Cubic Mn5Cr3Co4Ge4 from first principles

Mn5Cr3Co4Ge4 was modelled from Fe2CoGe (F-43m) by replacing Fe by Cr, then replacing 62.5% of the Cr by Mn in an ordered pattern.

How was it computed?
PBEsol: plane-wave DFT (VASP), gave the structure
MACE-MPA-0: machine-learned potential, relaxed for itself
r2SCAN: meta-GGA DFT (VASP), at the PBEsol geometry

Computing times, on virtual CPUs of a shared Intel Xeon server
Method | k-points | One run
PBEsol (VASP) | 5×5×5 | 2.9 min on 8 CPUs
r2SCAN (VASP) | 5×5×5 | 5.7 min on 12 CPUs
MS-PBEl (VASP) | 5×5×5 | 26 min on 12 CPUs
MACE-MPA-0 | n/a | 1.1 s on 1 CPU
One run is the wall time to compute the 16-atom cell from scratch, at fixed geometry with those k-points, plus any analysis of its bands, orbitals and charges, which differs between methods.

The formation energy's elemental references include antiferromagnetic fcc Mn. The density of states is a broadened average over interpolated bands, and can be 20% or more from the value at the Fermi level itself. The spins were started parallel, and another order may lie lower.

Where are the atoms?
data_Mn5Cr3Co4Ge4
_symmetry_space_group_name_H-M 'P-43m'
_symmetry_Int_Tables_number 215
_cell_length_a 5.686
_cell_length_b 5.686
_cell_length_c 5.686
_cell_angle_alpha 90
_cell_angle_beta 90
_cell_angle_gamma 90
loop_
_atom_site_label
_atom_site_fract_x
_atom_site_fract_y
_atom_site_fract_z
Cr1 0 0 0.5
Mn1 0.5 0.5 0.5
Mn2 0.2493 0.2493 0.2493
Co1 0 0.5 0.5
Co2 0 0 0
Ge1 0.2518 0.2518 0.7482

What does the calculation predict?
Property | Method and value
Formation energy (eV/atom) | MACE-MPA-0 gives −0.157
Spin moment per atom (μB) | r2SCAN gives 1.93
Volume per atom (Å³) | MACE-MPA-0 gives 12.00
Bulk modulus (GPa) | MACE-MPA-0 gives 153
Density of states within 0.4 eV of E_F (states/eV per atom) | r2SCAN gives 0.70

What is known of its stability?
At 0 K, MACE-MPA-0 finds no imaginary vibration at the zone centre. Its PBEsol energy of mixing from Cr2CoGe and Mn2CoGe in the F-43m structure is −42 meV/atom.